Relaxed structures: NiTi2

One point defect at a time was put into NiTi2: Ti vacancy; Ti-on-Ni antisite. The perfect cell has 24 atoms. Its lattice was held, and the atoms relaxed.

A neutral Ti vacancy in NiTi2 (Fm-3m), 24-atom cell, spin-polarized, relaxed in PBEsol (VASP):
{"group": "F-43m", "cell": {"a": 11.53}, "sites": [["Ni", "16e", 0.1195, 0.1195, 0.6195], ["Ni", "16e", 0.127, 0.127, 0.127], ["Ti", "4a", 0, 0, 0], ["Ti", "4b", 0, 0, 0.5], ["Ti", "4c", 0.25, 0.25, 0.25], ["Ti", "24f", 0, 0, 0.2462], ["Ti", "24g", 0.0165, 0.25, 0.75]]}

A neutral Ti-on-Ni antisite in NiTi2 (Fm-3m), 24-atom cell, relaxed in PBEsol (VASP):
{"group": "Fm-3m", "cell": {"a": 11.53}, "sites": [["Ni", "4b", 0, 0, 0.5], ["Ni", "24d", 0, 0.25, 0.25], ["Ti", "4a", 0, 0, 0], ["Ti", "32f", 0.1242, 0.1242, 0.3758], ["Ti", "32f", 0.1279, 0.1279, 0.1279]]}
